Orthorhombic Mg2Hf2ZnCd3 from first principles

This crystal was derived from MgHfZn2 (P4/mmm) by replacing 75% of the Zn by Cd in an ordered pattern.

Method
VASP relaxed the cell in r2SCAN, with PBE PAW potentials (Mg, Zn, Cd, Hf_pv), a 450 eV cutoff, Gaussian smearing of 0.1 eV. That geometry also served for the hybrid HSE06 (VASP). A copy was also relaxed with the machine-learned potential PET-OMat-S.

Computing times, on virtual CPUs of a shared AMD EPYC server
Method | k-points | One run
r2SCAN (VASP) | 8×8×8 | 3.2 min on 8 CPUs
HSE06 (VASP) | 6×6×6 | 25 min on 16 CPUs
PET-OMat-S | n/a | under 1 s on 1 CPU
One run is the wall time to compute the 8-atom cell from scratch, at fixed geometry with those k-points, plus any analysis of its bands, orbitals and charges, which differs between methods. HSE06 (VASP) takes its exact exchange from every second k-point along each axis.

HSE06 tends to make a metal's bands too wide and its moments too large, so a GGA is often nearer to measurement. The density of states is a broadened average over interpolated bands, and can be 20% or more from the value at the Fermi level itself.

Properties
Method | Formation energy (eV/atom) | Volume per atom (Å³) | Bulk modulus (GPa) | Density of states within 0.4 eV of E_F (states/eV per atom)
r2SCAN | −0.051 | 19.86 | n/a | 0.40
HSE06 | n/a | n/a | n/a | 0.32
PET-OMat-S | −0.045 | 20.46 | 75 | n/a

It has no band gap in r2SCAN, and the states at the Fermi level are mainly Hf d. It has none in HSE06 either. GAM in the program VASP disagrees on the formation energy, giving 0.081 eV/atom.

Stability
At 0 K, PET-OMat-S finds it unstable, with imaginary vibration at the zone centre (down to 39i cm⁻¹). Its r2SCAN energy of mixing from MgHfZn2 and MgHfCd2 in the P4/mmm structure is +24 meV/atom.

Structure
The crystal is orthorhombic (Fmmm). Its primitive cell in JSON:
{"lattice_angstrom": [[4.6232, 0.0, 3.6601], [0.0, 4.6951, 3.6601], [0.0, -4.6951, 3.6601]], "species": ["Mg", "Mg", "Cd", "Cd", "Cd", "Zn", "Hf", "Hf"], "fractional": [[0.0, 0.0, 0.0], [0.0, 0.5, 0.5], [0.0, 0.5, 0.0], [0.5, 0.0, 0.0], [0.5, 0.5, 0.5], [0.0, 0.0, 0.5], [0.5, 0.0, 0.5], [0.5, 0.5, 0.0]]}